Monoclinic Sb4S3Te3 from first principles

Sb4S3Te3 was derived from Bi4S3Te3 (P2/m; itself made from Bi2Te3 by substitution) by replacing Bi by Sb.

The DFT code relaxed the cell in PBE+D3(BJ), with the DFT code's soft PAW datasets, plane waves to 420 eV, Gaussian smearing of 0.1 eV. That geometry also served for the hybrid HSE06. A copy was also relaxed with the machine-learned potential MACE-MPA-0+D3(BJ).

Computing times, on virtual CPUs of a shared Intel Xeon (Granite Rapids) server
Method | k-points | One run
PBE+D3(BJ) | 7×4×3 | 2.4 min on 1 CPU
r2SCAN+D3(BJ) | 7×4×3 | 56 s on 1 CPU
HSE06 | 4×3×2 | 5 min on 2 CPUs
MACE-MPA-0+D3(BJ) | n/a | under 1 s on 1 CPU
One run is the wall time to compute the 10-atom cell from scratch, at fixed geometry with those k-points, plus any analysis of its bands, orbitals and charges, which differs between methods.

Spin-orbit coupling is left out of the properties listed below, though the crystal holds Te. The formation energy's elemental references include the S8 molecule. A review of the runs doubts the band gap from HSE06, as the k-points may have missed a band edge, or a crossing of bands.

data_Sb4S3Te3
_symmetry_space_group_name_H-M 'P2/m'
_symmetry_Int_Tables_number 10
_cell_length_a 6.875
_cell_length_b 4.08
_cell_length_c 9.948
_cell_angle_alpha 90
_cell_angle_beta 99.33
_cell_angle_gamma 90
loop_
_atom_site_label
_atom_site_fract_x
_atom_site_fract_y
_atom_site_fract_z
S1 0.2391 0 0.6786
S2 0 0 0
Te1 0.2674 0.5 0.3962
Te2 0.5 0.5 0
Sb1 0.3908 0 0.2102
Sb2 0.1051 0.5 0.8197

Band gap (eV): PBE+D3(BJ) gives 0.00, HSE06 gives 0.22
Formation energy (eV/atom): PBE+D3(BJ) gives −0.201, MACE-MPA-0+D3(BJ) gives −0.215
Volume per atom (Å³): PBE+D3(BJ) gives 27.54, MACE-MPA-0+D3(BJ) gives 27.72
Bulk modulus (GPa): PBE+D3(BJ) gives 37, MACE-MPA-0+D3(BJ) gives 30

It has no band gap in PBE+D3(BJ).

At 0 K, PBE+D3(BJ) finds it unstable, with imaginary vibration at the zone centre (down to 25i cm⁻¹).